Relaxed structures: Zr2TiC3

In Zr2TiC3, every Ti atom was replaced by Hf or Ta. Each began in the structure of Zr2TiC3, and the atoms and the lattice relaxed within its symmetry.

Zr2TiC3 (P-3m1), relaxed in r2SCAN (our DFT code):
{"group": "P-3m1", "cell": {"a": 3.253, "c": 7.929}, "sites": [["C", "1a", 0, 0, 0], ["C", "2d", "1/3", "2/3", 0.6533], ["Ti", "1b", 0, 0, 0.5], ["Zr", "2d", "1/3", "2/3", 0.1737]]}

Zr2TiC3 (P-3m1), relaxed in rev-vdW-DF2 (CP2K):
{"group": "P-3m1", "cell": {"a": 3.254, "c": 7.924}, "sites": [["C", "1a", 0, 0, 0], ["C", "2d", "1/3", "2/3", 0.6523], ["Ti", "1b", 0, 0, 0.5], ["Zr", "2d", "1/3", "2/3", 0.1739]]}

Zr2HfC3 (P-3m1), relaxed in rev-vdW-DF2 (CP2K):
{"group": "P-3m1", "cell": {"a": 3.313, "c": 8.115}, "sites": [["C", "1a", 0, 0, 0], ["C", "2d", "1/3", "2/3", 0.6626], ["Hf", "1b", 0, 0, 0.5], ["Zr", "2d", "1/3", "2/3", 0.1682]]}

Zr2TaC3 (P-3m1), relaxed in PBEsol (our DFT code):
{"group": "P-3m1", "cell": {"a": 3.24, "c": 7.96}, "sites": [["C", "1a", 0, 0, 0], ["C", "2d", "1/3", "2/3", 0.6552], ["Ta", "1b", 0, 0, 0.5], ["Zr", "2d", "1/3", "2/3", 0.1697]]}

Zr2TaC3 (P-3m1), relaxed in rev-vdW-DF2 (CP2K):
{"group": "P-3m1", "cell": {"a": 3.263, "c": 8.026}, "sites": [["C", "1a", 0, 0, 0], ["C", "2d", "1/3", "2/3", 0.6537], ["Ta", "1b", 0, 0, 0.5], ["Zr", "2d", "1/3", "2/3", 0.1698]]}

Zr2HfC3 (P-3m1), held on the lattice of Zr2TiC3, relaxed in PBEsol (our DFT code):
{"group": "P-3m1", "cell": {"a": 3.225, "c": 7.859}, "sites": [["C", "1a", 0, 0, 0], ["C", "2d", "1/3", "2/3", 0.6637], ["Hf", "1b", 0, 0, 0.5], ["Zr", "2d", "1/3", "2/3", 0.1679]]}

Zr2HfC3 (P-3m1), held on the lattice of Zr2TiC3, relaxed in r2SCAN (our DFT code):
{"group": "P-3m1", "cell": {"a": 3.253, "c": 7.929}, "sites": [["C", "1a", 0, 0, 0], ["C", "2d", "1/3", "2/3", 0.6635], ["Hf", "1b", 0, 0, 0.5], ["Zr", "2d", "1/3", "2/3", 0.168]]}

Zr2HfC3 (P-3m1), held on the lattice of Zr2TiC3, relaxed in rev-vdW-DF2 (CP2K):
{"group": "P-3m1", "cell": {"a": 3.254, "c": 7.925}, "sites": [["C", "1a", 0, 0, 0], ["C", "2d", "1/3", "2/3", 0.6626], ["Hf", "1b", 0, 0, 0.5], ["Zr", "2d", "1/3", "2/3", 0.1682]]}
